Relaxed structures: HfTiN2O

In HfTiN2O, one Ti atom in 5 was replaced by V, Ga or Zr. All runs used one cell of 25 atoms, in which the atoms and the lattice relaxed.

HfTiN2O (I4mm), relaxed in SOGGA11 (VASP):
{"group": "I4mm", "cell": {"a": 3.901, "c": 10.487}, "sites": [["Hf", "2a", 0, 0, 0.9935], ["N", "4b", 0, 0.5, 0.0695], ["O", "2a", 0, 0, 0.8033], ["Ti", "2a", 0, 0, 0.6334]]}

V substituting for Ti in HfTiN2O (I4mm), 1 in 5, spin-polarized, relaxed in r2SCAN (VASP):
{"group": "I4", "cell": {"a": 8.667, "c": 10.356}, "sites": [["Hf", "2a", 0, 0, 0.7965], ["Hf", "8c", 0.0993, 0.2989, 0.2941], ["N", "4b", 0, 0.5, 0.2184], ["N", "8c", 0.0996, 0.8004, 0.7206], ["N", "8c", 0.0996, 0.8015, 0.2165], ["O", "2a", 0, 0, 0.9892], ["O", "8c", 0.0987, 0.2975, 0.4832], ["Ti", "8c", 0.1002, 0.3, 0.656], ["V", "2a", 0, 0, 0.1551]]}

V substituting for Ti in HfTiN2O (I4mm), 1 in 5, spin-polarized, relaxed in PBEsol (VASP):
{"group": "I4", "cell": {"a": 8.644, "c": 10.277}, "sites": [["Hf", "2a", 0, 0, 0.7941], ["Hf", "8c", 0.0992, 0.7013, 0.298], ["N", "4b", 0, 0.5, 0.3728], ["N", "8c", 0.099, 0.1973, 0.3767], ["N", "8c", 0.0999, 0.1994, 0.8704], ["O", "2a", 0, 0, 0.5996], ["O", "8c", 0.0979, 0.7033, 0.1077], ["Ti", "8c", 0.0998, 0.7003, 0.934], ["V", "2a", 0, 0, 0.433]]}

V substituting for Ti in HfTiN2O (I4mm), 1 in 5, spin-polarized, relaxed in SOGGA11 (VASP):
{"group": "I4", "cell": {"a": 8.726, "c": 10.414}, "sites": [["Hf", "2a", 0, 0, 0.205], ["Hf", "8c", 0.0993, 0.299, 0.7019], ["N", "4b", 0, 0.5, 0.1271], ["N", "8c", 0.0993, 0.8022, 0.6244], ["N", "8c", 0.0997, 0.8007, 0.1295], ["O", "2a", 0, 0, 0.4019], ["O", "8c", 0.0985, 0.2979, 0.8932], ["Ti", "8c", 0.0998, 0.2998, 0.0643], ["V", "2a", 0, 0, 0.5659]]}

Ga substituting for Ti in HfTiN2O (I4mm), 1 in 5, relaxed in r2SCAN (VASP):
{"group": "I4", "cell": {"a": 8.679, "c": 10.416}, "sites": [["Ga", "2a", 0, 0, 0.2404], ["Hf", "2a", 0, 0, 0.5962], ["Hf", "8c", 0.1001, 0.7004, 0.0987], ["N", "4b", 0, 0.5, 0.1751], ["N", "8c", 0.0995, 0.2005, 0.6753], ["N", "8c", 0.1018, 0.2036, 0.1743], ["O", "2a", 0, 0, 0.4139], ["O", "8c", 0.1003, 0.6995, 0.9109], ["Ti", "8c", 0.1013, 0.6997, 0.739]]}

Ga substituting for Ti in HfTiN2O (I4mm), 1 in 5, relaxed in PBEsol (VASP):
{"group": "I4", "cell": {"a": 8.646, "c": 10.392}, "sites": [["Ga", "2a", 0, 0, 0.2408], ["Hf", "2a", 0, 0, 0.5968], ["Hf", "8c", 0.1004, 0.7001, 0.0986], ["N", "4b", 0, 0.5, 0.1753], ["N", "8c", 0.0995, 0.2005, 0.6759], ["N", "8c", 0.1018, 0.2039, 0.1743], ["O", "2a", 0, 0, 0.4142], ["O", "8c", 0.1008, 0.6989, 0.9104], ["Ti", "8c", 0.1013, 0.6995, 0.7386]]}

Ga substituting for Ti in HfTiN2O (I4mm), 1 in 5, relaxed in SOGGA11 (VASP):
{"group": "I4", "cell": {"a": 8.723, "c": 10.511}, "sites": [["Ga", "2a", 0, 0, 0.9565], ["Hf", "2a", 0, 0, 0.6009], ["Hf", "8c", 0.1, 0.2997, 0.0981], ["N", "4b", 0, 0.5, 0.0219], ["N", "8c", 0.0996, 0.7994, 0.5217], ["N", "8c", 0.1018, 0.7965, 0.0224], ["O", "2a", 0, 0, 0.7835], ["O", "8c", 0.0995, 0.2997, 0.2876], ["Ti", "8c", 0.1013, 0.3002, 0.4572]]}

Zr substituting for Ti in HfTiN2O (I4mm), 1 in 5, relaxed in r2SCAN (VASP) (doubtful):
{"group": "I4", "cell": {"a": 8.722, "c": 10.505}, "sites": [["Hf", "2a", 0, 0, 0.2172], ["Hf", "8c", 0.1027, 0.6959, 0.7018], ["N", "4b", 0, 0.5, 0.2795], ["N", "8c", 0.0994, 0.202, 0.2872], ["N", "8c", 0.1016, 0.2054, 0.772], ["O", "2a", 0, 0, 0.0335], ["O", "8c", 0.1078, 0.6894, 0.5152], ["Ti", "8c", 0.1007, 0.6975, 0.3443], ["Zr", "2a", 0, 0, 0.8493]]}

Zr substituting for Ti in HfTiN2O (I4mm), 1 in 5, relaxed in PBEsol (VASP):
{"group": "I4", "cell": {"a": 8.687, "c": 10.475}, "sites": [["Hf", "2a", 0, 0, 0.6114], ["Hf", "8c", 0.1027, 0.696, 0.0959], ["N", "4b", 0, 0.5, 0.1741], ["N", "8c", 0.0996, 0.202, 0.6818], ["N", "8c", 0.1016, 0.2054, 0.1663], ["O", "2a", 0, 0, 0.4273], ["O", "8c", 0.1075, 0.6896, 0.9089], ["Ti", "8c", 0.1006, 0.6975, 0.7381], ["Zr", "2a", 0, 0, 0.243]]}

Zr substituting for Ti in HfTiN2O (I4mm), 1 in 5, relaxed in SOGGA11 (VASP):
{"group": "I4", "cell": {"a": 8.759, "c": 10.604}, "sites": [["Hf", "2a", 0, 0, 0.6109], ["Hf", "8c", 0.1026, 0.6966, 0.0961], ["N", "4b", 0, 0.5, 0.1732], ["N", "8c", 0.0999, 0.2021, 0.6812], ["N", "8c", 0.1009, 0.2042, 0.1671], ["O", "2a", 0, 0, 0.4269], ["O", "8c", 0.1068, 0.6915, 0.9077], ["Ti", "8c", 0.1008, 0.6976, 0.7391], ["Zr", "2a", 0, 0, 0.2443]]}
